Relaxed structures: K2PdS2

In K2PdS2, every K atom was replaced by Na, Rb, Cs or Tl. Each began in the structure of K2PdS2, and the atoms and the lattice relaxed within its symmetry.

Na2PdS2 (Cmc21), relaxed in r2SCAN (VASP):
{"group": "Cmc2_1", "cell": {"a": 3.551, "b": 10.293, "c": 10.832}, "sites": [["Na", "4a", 0, 0.0667, 0.005], ["Na", "4a", 0, 0.327, 0.794], ["Pd", "4a", 0, 0.3652, 0.1298], ["S", "4a", 0, 0.0464, 0.7469], ["S", "4a", 0, 0.2213, 0.5107]]}

Rb2PdS2 (Cmc21), relaxed in r2SCAN (VASP):
{"group": "Cmc2_1", "cell": {"a": 3.655, "b": 12.126, "c": 12.337}, "sites": [["Pd", "4a", 0, 0.3725, 0.1319], ["Rb", "4a", 0, 0.0781, 0.9979], ["Rb", "4a", 0, 0.3283, 0.7937], ["S", "4a", 0, 0.0537, 0.7335], ["S", "4a", 0, 0.1999, 0.5296]]}

Cs2PdS2 (Cmc21), relaxed in PBEsol (VASP):
{"group": "Cmc2_1", "cell": {"a": 3.694, "b": 12.478, "c": 12.587}, "sites": [["Cs", "4a", 0, 0.0828, 0.9971], ["Cs", "4a", 0, 0.3335, 0.7942], ["Pd", "4a", 0, 0.3727, 0.1316], ["S", "4a", 0, 0.0594, 0.7293], ["S", "4a", 0, 0.1944, 0.5343]]}

Tl2PdS2 (Cmc21), relaxed in PBEsol (VASP):
{"group": "Cmc2_1", "cell": {"a": 3.536, "b": 11.44, "c": 11.697}, "sites": [["Pd", "4a", 0, 0.3538, 0.1306], ["S", "4a", 0, 0.0696, 0.7395], ["S", "4a", 0, 0.2226, 0.5213], ["Tl", "4a", 0, 0.0627, 0.0003], ["Tl", "4a", 0, 0.3352, 0.7949]]}

Tl2PdS2 (Cmc21), held on the lattice of K2PdS2, relaxed in r2SCAN (VASP):
{"group": "Cmc2_1", "cell": {"a": 3.625, "b": 11.578, "c": 11.876}, "sites": [["Pd", "4a", 0, 0.3547, 0.1304], ["S", "4a", 0, 0.0709, 0.7382], ["S", "4a", 0, 0.2198, 0.5222], ["Tl", "4a", 0, 0.0665, 0.9998], ["Tl", "4a", 0, 0.3353, 0.7958]]}

Tl2PdS2 (Cmc21), held on the lattice of K2PdS2, relaxed in PBEsol (VASP):
{"group": "Cmc2_1", "cell": {"a": 3.611, "b": 11.47, "c": 11.746}, "sites": [["Pd", "4a", 0, 0.3546, 0.13], ["S", "4a", 0, 0.0704, 0.7371], ["S", "4a", 0, 0.2208, 0.5234], ["Tl", "4a", 0, 0.0649, 0.0007], ["Tl", "4a", 0, 0.3346, 0.7952]]}
